Relaxed structures: Y2Rh2Zn

Films of Y2Rh2Zn were cut with (010) or (100) faces. Each has the bulk's composition, and bare surfaces. Indices refer to the conventional cell of the ordered crystal (C2/c). The in-plane lattice was held at the bulk's, and all atoms relaxed.

Y2Rh2Zn (C2/c), relaxed in r2SCAN+rVV10:
{"group": "C2/c", "cell": {"a": 10.067, "b": 5.335, "c": 7.624, "beta": 106.46}, "sites": [["Rh", "8f", 0.1328, 0.3559, 0.5102], ["Y", "8f", 0.1458, 0.1489, 0.1492], ["Zn", "4e", 0, 0.3523, 0.75]]}

The (010) surface of Y2Rh2Zn (C2/c), 10.6 Å film, relaxed in r2SCAN:
40
Lattice="7.655 -0.0194 0 -2.8461 9.7086 0 0 0 22.5562" pbc="T T F"
Zn 1.914 -0.005 6.586
Y 1.709 3.111 6.566
Y -0.728 6.588 6.566
Rh -0.201 1.389 6.774
Rh 1.182 8.309 6.774
Y 5.537 3.298 7.965
Y 3.099 6.382 7.965
Zn 5.741 -0.015 8.059
Rh 3.564 1.24 8.091
Rh 5.072 8.439 8.091
Zn 0.491 4.849 9.047
Rh 2.726 3.604 9.05
Rh -1.745 6.095 9.05
Y 0.734 1.421 9.244
Y 0.247 8.278 9.244
Rh 6.53 3.541 10.612
Zn 4.318 4.84 10.61
Rh 2.107 6.139 10.612
Y 4.565 1.401 10.751
Y 4.071 8.279 10.751
Y 1.667 3.434 11.805
Y -0.685 6.265 11.805
Zn 1.914 -0.005 11.946
Rh -0.298 1.294 11.944
Rh 1.279 8.405 11.944
Y 5.498 3.414 13.312
Y 3.139 6.266 13.312
Zn 5.741 -0.015 13.51
Rh 3.506 1.231 13.506
Rh 5.131 8.448 13.506
Rh 2.668 3.595 14.465
Zn 0.491 4.849 14.497
Rh -1.686 6.104 14.465
Y 0.695 1.537 14.591
Y 0.287 8.162 14.591
Rh 6.433 3.445 15.783
Rh 2.204 6.234 15.783
Y 4.523 1.724 15.99
Zn 4.318 4.84 15.971
Y 4.114 7.956 15.99

The (010) surface of Y2Rh2Zn (C2/c), 10.6 Å film, relaxed in PBEsol:
40
Lattice="7.6217 -0.0001 0 -2.8097 9.5488 0 0 0 22.5562" pbc="T T F"
Zn 1.905 0 6.586
Y 1.721 3.084 6.605
Y -0.72 6.465 6.605
Rh -0.194 1.383 6.813
Rh 1.195 8.166 6.813
Y 5.513 3.262 7.991
Y 3.109 6.286 7.991
Zn 5.716 0 8.09
Rh 3.542 1.229 8.094
Rh 5.081 8.319 8.094
Zn 0.501 4.774 9.042
Rh 2.727 3.553 9.083
Rh -1.726 5.996 9.083
Y 0.736 1.407 9.261
Y 0.265 8.142 9.261
Rh 6.518 3.499 10.614
Zn 4.311 4.774 10.646
Rh 2.105 6.049 10.614
Y 4.547 1.392 10.749
Y 4.076 8.156 10.749
Y 1.67 3.382 11.808
Y -0.669 6.167 11.808
Zn 1.905 0 11.91
Rh -0.301 1.275 11.943
Rh 1.302 8.274 11.943
Y 5.481 3.367 13.295
Y 3.142 6.181 13.295
Zn 5.716 0 13.514
Rh 3.49 1.221 13.473
Rh 5.133 8.327 13.473
Rh 2.675 3.545 14.462
Zn 0.501 4.774 14.466
Rh -1.673 6.004 14.462
Y 0.703 1.512 14.565
Y 0.298 8.037 14.565
Rh 6.411 3.392 15.743
Rh 2.212 6.157 15.743
Y 4.496 1.69 15.952
Zn 4.311 4.774 15.97
Y 4.127 7.858 15.952

The (100) surface of Y2Rh2Zn (C2/c), 9.5 Å film, relaxed in r2SCAN+rVV10:
20
Lattice="5.3354 0 0 0 7.6237 0 0 0 20.564" pbc="T T F"
Y 1.723 1.651 6.433
Y 3.612 5.463 6.433
Rh 4.326 2.753 6.827
Rh 1.01 6.565 6.827
Zn 4.521 0.46 7.856
Zn 0.815 4.272 7.856
Rh 0.738 2.066 9.135
Rh 4.597 5.878 9.135
Y 3.397 3.148 9.279
Y 1.938 6.96 9.279
Y 4.606 0.26 11.285
Y 0.729 4.072 11.285
Rh 1.929 1.343 11.429
Rh 3.406 5.154 11.429
Zn 3.482 2.948 12.708
Zn 1.853 6.76 12.708
Rh 3.677 0.656 13.737
Rh 1.658 4.467 13.737
Y 0.944 1.757 14.131
Y 4.391 5.569 14.131
